Computed properties of Ba2Se3S (Pc)

This crystal was built from BaSe2 (C2/c) by replacing 25% of the Se by S in an ordered pattern.

The geometry is from LDA (our DFT code, 420 eV cutoff) under symmetry constraints. Single-point runs followed with the hybrid PBE0 (VASP). Values from the machine-learned potential MACE-MPA-0+D3(BJ) follow a separate relaxation.

Computing times, on virtual CPUs of a shared Intel Xeon (Granite Rapids) server
Method | k-points | One run
LDA (our DFT code) | 6×3×3 | 69 s on 1 CPU
r2SCAN (our DFT code) | 6×3×3 | 2.3 min on 1 CPU
PBE0 (VASP) | 3×2×2 | not given
MACE-MPA-0+D3(BJ) | n/a | under 1 s on 1 CPU
One run is the wall time to compute the 12-atom cell from scratch, at fixed geometry with those k-points, plus any analysis of its bands, orbitals and charges, which differs between methods.

The PBE0 k-mesh misses a band edge, which was reached by a step of 0.09 eV along the LDA bands. The formation energy's elemental references include the S8 molecule.

Property | LDA | PBE0 | MACE-MPA-0+D3(BJ)
Band gap (eV) | 0.63 | 2.37 | n/a
Formation energy (eV/atom) | −1.462 | n/a | −1.456
Volume per atom (Å³) | 29.88 | n/a | 31.98
Bulk modulus (GPa) | 40 | n/a | 36
Harmonic-mean electron mass (m_e) | 0.191 | n/a | n/a
Shear modulus (GPa) | 13 | n/a | 10

In LDA the gap is indirect.

At 0 K, LDA finds no imaginary vibration at the zone centre. Its LDA energy of mixing from BaSe2 and BaS2 in the C2/c structure is +11 meV/atom.

data_Ba2Se3S
_symmetry_space_group_name_H-M 'Pc'
_symmetry_Int_Tables_number 7
_cell_length_a 9.078
_cell_length_b 4.76
_cell_length_c 9.618
_cell_angle_alpha 90
_cell_angle_beta 120.36
_cell_angle_gamma 90
loop_
_atom_site_label
_atom_site_fract_x
_atom_site_fract_y
_atom_site_fract_z
S1 0.1349 0.379 0.1551
Se1 0.6208 0.1309 0.1538
Se2 0.3709 0.6246 0.3411
Se3 0.8718 0.1238 0.85
Ba1 0.2435 0.1329 0.4934
Ba2 0.758 0.6196 0.0066